Relaxed structures: Mg2Sn

In Mg2Sn, every Mg atom was replaced by Ca or Hg. Each began in the structure of Mg2Sn, and the atoms and the lattice relaxed within its symmetry.

Mg2Sn (Fm-3m), relaxed in r2SCAN+rVV10 (VASP):
{"group": "Fm-3m", "cell": {"a": 6.752}, "sites": [["Mg", "8c", 0.25, 0.25, 0.25], ["Sn", "4a", 0, 0, 0]]}

Ca2Sn (Fm-3m), relaxed in PBEsol (GPAW):
{"group": "Fm-3m", "cell": {"a": 7.472}, "sites": [["Ca", "8c", 0.25, 0.25, 0.25], ["Sn", "4a", 0, 0, 0]]}

Ca2Sn (Fm-3m), relaxed in LDA (CP2K):
{"group": "Fm-3m", "cell": {"a": 7.402}, "sites": [["Ca", "8c", 0.25, 0.25, 0.25], ["Sn", "4a", 0, 0, 0]]}

Hg2Sn (Fm-3m), relaxed in PBEsol (GPAW):
{"group": "Fm-3m", "cell": {"a": 6.892}, "sites": [["Hg", "8c", 0.25, 0.25, 0.25], ["Sn", "4a", 0, 0, 0]]}

Hg2Sn (Fm-3m), relaxed in LDA (VASP):
{"group": "Fm-3m", "cell": {"a": 6.812}, "sites": [["Hg", "8c", 0.25, 0.25, 0.25], ["Sn", "4a", 0, 0, 0]]}

Hg2Sn (Fm-3m), relaxed in r2SCAN+rVV10 (VASP):
{"group": "Fm-3m", "cell": {"a": 6.922}, "sites": [["Hg", "8c", 0.25, 0.25, 0.25], ["Sn", "4a", 0, 0, 0]]}
